Relaxed structures: WS2

Biaxial strain was applied to WS2 in the (0001) plane. Positive strain is tensile. The atoms and the rest of the lattice relaxed, so that the only stress is the imposed one.

WS2 (P63/mmc), relaxed in vdW-DF3-opt2 (Quantum ESPRESSO):
{"group": "P6_3/mmc", "cell": {"a": 3.167, "c": 12.336}, "sites": [["S", "4f", "1/3", "2/3", 0.6221], ["W", "2c", "1/3", "2/3", 0.25]]}

WS2 (P63/mmc), relaxed in vdW-DF (SIESTA):
{"group": "P6_3/mmc", "cell": {"a": 3.241, "c": 13.033}, "sites": [["S", "4f", "1/3", "2/3", 0.6281], ["W", "2c", "1/3", "2/3", 0.25]]}

WS2 (P63/mmc), -0.75% biaxial strain in the (0001) plane, relaxed in r2SCAN+D3(BJ) (VASP):
{"group": "P6_3/mmc", "cell": {"a": 3.145, "c": 12.43}, "sites": [["S", "4f", "1/3", "2/3", 0.6237], ["W", "2c", "1/3", "2/3", 0.25]]}

WS2 (P63/mmc), -0.75% biaxial strain in the (0001) plane, relaxed in rev-vdW-DF2 (Quantum ESPRESSO):
{"group": "P6_3/mmc", "cell": {"a": 3.147, "c": 12.436}, "sites": [["S", "4f", "1/3", "2/3", 0.6224], ["W", "2c", "1/3", "2/3", 0.25]]}

WS2 (P63/mmc), -0.75% biaxial strain in the (0001) plane, relaxed in LDA (ABINIT):
{"group": "P6_3/mmc", "cell": {"a": 3.102, "c": 12.197}, "sites": [["S", "4f", "1/3", "2/3", 0.6213], ["W", "2c", "1/3", "2/3", 0.25]]}

WS2 (P63/mmc), -0.75% biaxial strain in the (0001) plane, relaxed in vdW-DF3-opt2 (Quantum ESPRESSO):
{"group": "P6_3/mmc", "cell": {"a": 3.144, "c": 12.374}, "sites": [["S", "4f", "1/3", "2/3", 0.6218], ["W", "2c", "1/3", "2/3", 0.25]]}

WS2 (P63/mmc), -0.75% biaxial strain in the (0001) plane, relaxed in r2SCAN+rVV10 (VASP):
{"group": "P6_3/mmc", "cell": {"a": 3.143, "c": 12.515}, "sites": [["S", "4f", "1/3", "2/3", 0.6245], ["W", "2c", "1/3", "2/3", 0.25]]}

WS2 (P63/mmc), -0.75% biaxial strain in the (0001) plane, relaxed in vdW-DF (SIESTA):
{"group": "P6_3/mmc", "cell": {"a": 3.217, "c": 13.076}, "sites": [["S", "4f", "1/3", "2/3", 0.6279], ["W", "2c", "1/3", "2/3", 0.25]]}

WS2 (P63/mmc), +0.75% biaxial strain in the (0001) plane, relaxed in r2SCAN+D3(BJ) (VASP):
{"group": "P6_3/mmc", "cell": {"a": 3.193, "c": 12.363}, "sites": [["S", "4f", "1/3", "2/3", 0.6244], ["W", "2c", "1/3", "2/3", 0.25]]}

WS2 (P63/mmc), +0.75% biaxial strain in the (0001) plane, relaxed in rev-vdW-DF2 (Quantum ESPRESSO):
{"group": "P6_3/mmc", "cell": {"a": 3.195, "c": 12.359}, "sites": [["S", "4f", "1/3", "2/3", 0.623], ["W", "2c", "1/3", "2/3", 0.25]]}

WS2 (P63/mmc), +0.75% biaxial strain in the (0001) plane, relaxed in LDA (ABINIT):
{"group": "P6_3/mmc", "cell": {"a": 3.148, "c": 12.124}, "sites": [["S", "4f", "1/3", "2/3", 0.622], ["W", "2c", "1/3", "2/3", 0.25]]}

WS2 (P63/mmc), +0.75% biaxial strain in the (0001) plane, relaxed in vdW-DF3-opt2 (Quantum ESPRESSO):
{"group": "P6_3/mmc", "cell": {"a": 3.191, "c": 12.296}, "sites": [["S", "4f", "1/3", "2/3", 0.6224], ["W", "2c", "1/3", "2/3", 0.25]]}

WS2 (P63/mmc), +0.75% biaxial strain in the (0001) plane, relaxed in vdW-DF (SIESTA):
{"group": "P6_3/mmc", "cell": {"a": 3.265, "c": 12.987}, "sites": [["S", "4f", "1/3", "2/3", 0.6283], ["W", "2c", "1/3", "2/3", 0.25]]}

WS2 (P63/mmc), +1.5% biaxial strain in the (0001) plane, relaxed in r2SCAN+D3(BJ) (VASP):
{"group": "P6_3/mmc", "cell": {"a": 3.216, "c": 12.33}, "sites": [["S", "4f", "1/3", "2/3", 0.6247], ["W", "2c", "1/3", "2/3", 0.25]]}

WS2 (P63/mmc), +1.5% biaxial strain in the (0001) plane, relaxed in rev-vdW-DF2 (Quantum ESPRESSO):
{"group": "P6_3/mmc", "cell": {"a": 3.219, "c": 12.322}, "sites": [["S", "4f", "1/3", "2/3", 0.6233], ["W", "2c", "1/3", "2/3", 0.25]]}

WS2 (P63/mmc), +1.5% biaxial strain in the (0001) plane, relaxed in vdW-DF3-opt2 (Quantum ESPRESSO):
{"group": "P6_3/mmc", "cell": {"a": 3.215, "c": 12.259}, "sites": [["S", "4f", "1/3", "2/3", 0.6226], ["W", "2c", "1/3", "2/3", 0.25]]}

WS2 (P63/mmc), +1.5% biaxial strain in the (0001) plane, relaxed in vdW-DF (SIESTA):
{"group": "P6_3/mmc", "cell": {"a": 3.29, "c": 12.943}, "sites": [["S", "4f", "1/3", "2/3", 0.6285], ["W", "2c", "1/3", "2/3", 0.25]]}

WS2 (P63/mmc), +1.5% biaxial strain in the (0001) plane, other dimensions held, relaxed in r2SCAN+D3(BJ) (VASP):
{"group": "P6_3/mmc", "cell": {"a": 3.216, "c": 12.395}, "sites": [["S", "4f", "1/3", "2/3", 0.6253], ["W", "2c", "1/3", "2/3", 0.25]]}

WS2 (P63/mmc), +1.5% biaxial strain in the (0001) plane, other dimensions held, relaxed in rev-vdW-DF2 (Quantum ESPRESSO):
{"group": "P6_3/mmc", "cell": {"a": 3.219, "c": 12.397}, "sites": [["S", "4f", "1/3", "2/3", 0.624], ["W", "2c", "1/3", "2/3", 0.25]]}

WS2 (P63/mmc), +1.5% biaxial strain in the (0001) plane, other dimensions held, relaxed in LDA (ABINIT):
{"group": "P6_3/mmc", "cell": {"a": 3.172, "c": 12.16}, "sites": [["S", "4f", "1/3", "2/3", 0.623], ["W", "2c", "1/3", "2/3", 0.25]]}

WS2 (P63/mmc), +1.5% biaxial strain in the (0001) plane, other dimensions held, relaxed in vdW-DF3-opt2 (Quantum ESPRESSO):
{"group": "P6_3/mmc", "cell": {"a": 3.215, "c": 12.334}, "sites": [["S", "4f", "1/3", "2/3", 0.6234], ["W", "2c", "1/3", "2/3", 0.25]]}

WS2 (P63/mmc), +1.5% biaxial strain in the (0001) plane, other dimensions held, relaxed in vdW-DF (SIESTA):
{"group": "P6_3/mmc", "cell": {"a": 3.29, "c": 13.026}, "sites": [["S", "4f", "1/3", "2/3", 0.6292], ["W", "2c", "1/3", "2/3", 0.25]]}
